Relaxed structures: ScZrN

Biaxial strain was applied to ScZrN in the (11-20) plane. Positive strain is tensile. Indices refer to the conventional cell of the ordered crystal (P-6m2). The atoms and the rest of the lattice relaxed, so that the only stress is the imposed one.

ScZrN (P-6m2), relaxed in AM05 (VASP):
{"group": "P-6m2", "cell": {"a": 3.162, "c": 10.727}, "sites": [["N", "2i", "2/3", "1/3", 0.1301], ["Sc", "2g", 0, 0, 0.2384], ["Zr", "1c", "1/3", "2/3", 0], ["Zr", "1d", "1/3", "2/3", 0.5]]}

ScZrN (P-6m2), relaxed in r2SCAN+SOC (our DFT code):
{"group": "P-6m2", "cell": {"a": 3.189, "c": 10.847}, "sites": [["N", "2i", "2/3", "1/3", 0.1307], ["Sc", "2g", 0, 0, 0.2373], ["Zr", "1c", "1/3", "2/3", 0], ["Zr", "1d", "1/3", "2/3", 0.5]]}

ScZrN (P-6m2), relaxed in MS-PBEl (VASP):
{"group": "P-6m2", "cell": {"a": 3.202, "c": 10.866}, "sites": [["N", "2i", "2/3", "1/3", 0.1297], ["Sc", "2g", 0, 0, 0.2389], ["Zr", "1c", "1/3", "2/3", 0], ["Zr", "1d", "1/3", "2/3", 0.5]]}

ScZrN (P-6m2), relaxed in HSEsol (our DFT code):
{"group": "P-6m2", "cell": {"a": 3.158, "c": 10.742}, "sites": [["N", "2i", "2/3", "1/3", 0.1304], ["Sc", "2g", 0, 0, 0.2367], ["Zr", "1c", "1/3", "2/3", 0], ["Zr", "1d", "1/3", "2/3", 0.5]]}

ScZrN (P-6m2), relaxed in rev-vdW-DF2 (CP2K):
{"group": "P-6m2", "cell": {"a": 3.183, "c": 10.789}, "sites": [["N", "2i", "2/3", "1/3", 0.1317], ["Sc", "2g", 0, 0, 0.2395], ["Zr", "1c", "1/3", "2/3", 0], ["Zr", "1d", "1/3", "2/3", 0.5]]}

ScZrN (P-6m2), -1.5% biaxial strain in the (11-20) plane, relaxed in r2SCAN (our DFT code):
{"group": "Amm2", "cell": {"a": 10.684, "b": 3.21, "c": 5.44}, "sites": [["N", "4c", 0.1318, 0, 0.6642], ["Sc", "4c", 0.2398, 0, 0.9982], ["Zr", "2a", 0, 0, 0.3316], ["Zr", "2b", 0.5, 0, 0.3436]]}

ScZrN (P-6m2), -1.5% biaxial strain in the (11-20) plane, relaxed in PBEsol (our DFT code):
{"group": "Amm2", "cell": {"a": 10.559, "b": 3.182, "c": 5.391}, "sites": [["N", "4c", 0.1317, 0, 0.6643], ["Sc", "4c", 0.2409, 0, 0.9985], ["Zr", "2a", 0, 0, 0.3314], ["Zr", "2b", 0.5, 0, 0.343]]}

ScZrN (P-6m2), -1.5% biaxial strain in the (11-20) plane, relaxed in r2SCAN+SOC (our DFT code):
{"group": "Amm2", "cell": {"a": 10.685, "b": 3.21, "c": 5.44}, "sites": [["N", "4c", 0.1318, 0, 0.6642], ["Sc", "4c", 0.2398, 0, 0.9982], ["Zr", "2a", 0, 0, 0.3317], ["Zr", "2b", 0.5, 0, 0.3434]]}

ScZrN (P-6m2), -0.75% biaxial strain in the (11-20) plane, relaxed in r2SCAN (our DFT code):
{"group": "Amm2", "cell": {"a": 10.766, "b": 3.199, "c": 5.482}, "sites": [["N", "4c", 0.1312, 0, 0.6655], ["Sc", "4c", 0.2386, 0, 0.9991], ["Zr", "2a", 0, 0, 0.3326], ["Zr", "2b", 0.5, 0, 0.3382]]}

ScZrN (P-6m2), -0.75% biaxial strain in the (11-20) plane, relaxed in PBEsol (our DFT code):
{"group": "Amm2", "cell": {"a": 10.639, "b": 3.171, "c": 5.432}, "sites": [["N", "4c", 0.1311, 0, 0.6656], ["Sc", "4c", 0.2397, 0, 0.9992], ["Zr", "2a", 0, 0, 0.3324], ["Zr", "2b", 0.5, 0, 0.338]]}

ScZrN (P-6m2), -0.75% biaxial strain in the (11-20) plane, relaxed in r2SCAN+SOC (our DFT code):
{"group": "Amm2", "cell": {"a": 10.766, "b": 3.199, "c": 5.481}, "sites": [["N", "4c", 0.1312, 0, 0.6655], ["Sc", "4c", 0.2386, 0, 0.9991], ["Zr", "2a", 0, 0, 0.3326], ["Zr", "2b", 0.5, 0, 0.3381]]}

ScZrN (P-6m2), -0.75% biaxial strain in the (11-20) plane, relaxed in HSE06 (our DFT code):
{"group": "Amm2", "cell": {"a": 10.74, "b": 3.191, "c": 5.468}, "sites": [["N", "4c", 0.1308, 0, 0.6657], ["Sc", "4c", 0.2377, 0, 0.9992], ["Zr", "2a", 0, 0, 0.3327], ["Zr", "2b", 0.5, 0, 0.3374]]}

ScZrN (P-6m2), -0.75% biaxial strain in the (11-20) plane, relaxed in HSEsol (our DFT code):
{"group": "Amm2", "cell": {"a": 10.658, "b": 3.168, "c": 5.429}, "sites": [["N", "4c", 0.131, 0, 0.6657], ["Sc", "4c", 0.2381, 0, 0.9993], ["Zr", "2a", 0, 0, 0.3326], ["Zr", "2b", 0.5, 0, 0.3374]]}

ScZrN (P-6m2), +0.75% biaxial strain in the (11-20) plane, relaxed in r2SCAN (our DFT code):
{"group": "Amm2", "cell": {"a": 10.928, "b": 3.179, "c": 5.565}, "sites": [["N", "4c", 0.1301, 0, 0.3323], ["Sc", "4c", 0.236, 0, 0.9991], ["Zr", "2a", 0, 0, 0.6662], ["Zr", "2b", 0.5, 0, 0.6709]]}

ScZrN (P-6m2), +0.75% biaxial strain in the (11-20) plane, relaxed in PBEsol (our DFT code):
{"group": "Amm2", "cell": {"a": 10.8, "b": 3.15, "c": 5.514}, "sites": [["N", "4c", 0.13, 0, 0.3324], ["Sc", "4c", 0.237, 0, 0.9993], ["Zr", "2a", 0, 0, 0.666], ["Zr", "2b", 0.5, 0, 0.6707]]}

ScZrN (P-6m2), +0.75% biaxial strain in the (11-20) plane, relaxed in r2SCAN+SOC (our DFT code):
{"group": "Amm2", "cell": {"a": 10.929, "b": 3.179, "c": 5.564}, "sites": [["N", "4c", 0.1302, 0, 0.3323], ["Sc", "4c", 0.236, 0, 0.9992], ["Zr", "2a", 0, 0, 0.6662], ["Zr", "2b", 0.5, 0, 0.6708]]}

ScZrN (P-6m2), +0.75% biaxial strain in the (11-20) plane, relaxed in HSE06 (our DFT code):
{"group": "Amm2", "cell": {"a": 10.902, "b": 3.171, "c": 5.551}, "sites": [["N", "4c", 0.1298, 0, 0.3325], ["Sc", "4c", 0.2351, 0, 0.9992], ["Zr", "2a", 0, 0, 0.6663], ["Zr", "2b", 0.5, 0, 0.6704]]}

ScZrN (P-6m2), +0.75% biaxial strain in the (11-20) plane, relaxed in HSEsol (our DFT code):
{"group": "Amm2", "cell": {"a": 10.819, "b": 3.148, "c": 5.511}, "sites": [["N", "4c", 0.1299, 0, 0.3324], ["Sc", "4c", 0.2355, 0, 0.9993], ["Zr", "2a", 0, 0, 0.6661], ["Zr", "2b", 0.5, 0, 0.6705]]}

ScZrN (P-6m2), +1.5% biaxial strain in the (11-20) plane, relaxed in r2SCAN (our DFT code):
{"group": "Amm2", "cell": {"a": 11.01, "b": 3.17, "c": 5.606}, "sites": [["N", "4c", 0.1296, 0, 0.3314], ["Sc", "4c", 0.2347, 0, 0.9983], ["Zr", "2a", 0, 0, 0.6659], ["Zr", "2b", 0.5, 0, 0.6746]]}

ScZrN (P-6m2), +1.5% biaxial strain in the (11-20) plane, relaxed in PBEsol (our DFT code):
{"group": "Amm2", "cell": {"a": 10.88, "b": 3.14, "c": 5.555}, "sites": [["N", "4c", 0.1294, 0, 0.3316], ["Sc", "4c", 0.2357, 0, 0.9986], ["Zr", "2a", 0, 0, 0.6656], ["Zr", "2b", 0.5, 0, 0.6741]]}

ScZrN (P-6m2), +1.5% biaxial strain in the (11-20) plane, relaxed in AM05 (VASP):
{"group": "Amm2", "cell": {"a": 10.888, "b": 3.143, "c": 5.559}, "sites": [["N", "4c", 0.129, 0, 0.3315], ["Sc", "4c", 0.2357, 0, 0.9985], ["Zr", "2a", 0, 0, 0.6656], ["Zr", "2b", 0.5, 0, 0.6744]]}

ScZrN (P-6m2), +1.5% biaxial strain in the (11-20) plane, relaxed in r2SCAN+SOC (our DFT code):
{"group": "Amm2", "cell": {"a": 11.01, "b": 3.17, "c": 5.606}, "sites": [["N", "4c", 0.1296, 0, 0.3315], ["Sc", "4c", 0.2347, 0, 0.9983], ["Zr", "2a", 0, 0, 0.666], ["Zr", "2b", 0.5, 0, 0.6743]]}

ScZrN (P-6m2), +1.5% biaxial strain in the (11-20) plane, relaxed in MS-PBEl (VASP):
{"group": "Amm2", "cell": {"a": 11.03, "b": 3.183, "c": 5.629}, "sites": [["N", "4c", 0.1286, 0, 0.3313], ["Sc", "4c", 0.2364, 0, 0.9979], ["Zr", "2a", 0, 0, 0.6659], ["Zr", "2b", 0.5, 0, 0.6758]]}

ScZrN (P-6m2), +1.5% biaxial strain in the (11-20) plane, relaxed in HSE06 (our DFT code):
{"group": "Amm2", "cell": {"a": 10.983, "b": 3.162, "c": 5.592}, "sites": [["N", "4c", 0.1294, 0, 0.3317], ["Sc", "4c", 0.2337, 0, 0.9984], ["Zr", "2a", 0, 0, 0.6661], ["Zr", "2b", 0.5, 0, 0.6737]]}

ScZrN (P-6m2), +1.5% biaxial strain in the (11-20) plane, relaxed in HSEsol (our DFT code):
{"group": "Amm2", "cell": {"a": 10.9, "b": 3.139, "c": 5.553}, "sites": [["N", "4c", 0.1294, 0, 0.3316], ["Sc", "4c", 0.2341, 0, 0.9985], ["Zr", "2a", 0, 0, 0.6658], ["Zr", "2b", 0.5, 0, 0.6739]]}

ScZrN (P-6m2), +1.5% biaxial strain in the (11-20) plane, relaxed in rev-vdW-DF2 (CP2K):
{"group": "Amm2", "cell": {"a": 10.951, "b": 3.164, "c": 5.596}, "sites": [["N", "4c", 0.1305, 0, 0.3317], ["Sc", "4c", 0.2367, 0, 0.9986], ["Zr", "2a", 0, 0, 0.6658], ["Zr", "2b", 0.5, 0, 0.6736]]}

ScZrN (P-6m2), +1.5% biaxial strain in the (11-20) plane, other dimensions held, relaxed in r2SCAN (our DFT code):
{"group": "Amm2", "cell": {"a": 11.01, "b": 3.189, "c": 5.606}, "sites": [["N", "4c", 0.1295, 0, 0.332], ["Sc", "4c", 0.2344, 0, 0.9988], ["Zr", "2a", 0, 0, 0.6662], ["Zr", "2b", 0.5, 0, 0.6723]]}

ScZrN (P-6m2), +1.5% biaxial strain in the (11-20) plane, other dimensions held, relaxed in PBEsol (our DFT code):
{"group": "Amm2", "cell": {"a": 10.88, "b": 3.16, "c": 5.555}, "sites": [["N", "4c", 0.1293, 0, 0.3321], ["Sc", "4c", 0.2353, 0, 0.999], ["Zr", "2a", 0, 0, 0.666], ["Zr", "2b", 0.5, 0, 0.6719]]}

ScZrN (P-6m2), +1.5% biaxial strain in the (11-20) plane, other dimensions held, relaxed in r2SCAN+SOC (our DFT code):
{"group": "Amm2", "cell": {"a": 11.01, "b": 3.189, "c": 5.606}, "sites": [["N", "4c", 0.1295, 0, 0.332], ["Sc", "4c", 0.2344, 0, 0.9988], ["Zr", "2a", 0, 0, 0.6662], ["Zr", "2b", 0.5, 0, 0.6721]]}

ScZrN (P-6m2), +1.5% biaxial strain in the (11-20) plane, other dimensions held, relaxed in HSE06 (our DFT code):
{"group": "Amm2", "cell": {"a": 10.983, "b": 3.181, "c": 5.592}, "sites": [["N", "4c", 0.1293, 0, 0.3321], ["Sc", "4c", 0.2335, 0, 0.9988], ["Zr", "2a", 0, 0, 0.6663], ["Zr", "2b", 0.5, 0, 0.6718]]}

ScZrN (P-6m2), +1.5% biaxial strain in the (11-20) plane, other dimensions held, relaxed in HSEsol (our DFT code):
{"group": "Amm2", "cell": {"a": 10.9, "b": 3.158, "c": 5.553}, "sites": [["N", "4c", 0.1293, 0, 0.3321], ["Sc", "4c", 0.2338, 0, 0.9989], ["Zr", "2a", 0, 0, 0.6661], ["Zr", "2b", 0.5, 0, 0.6718]]}
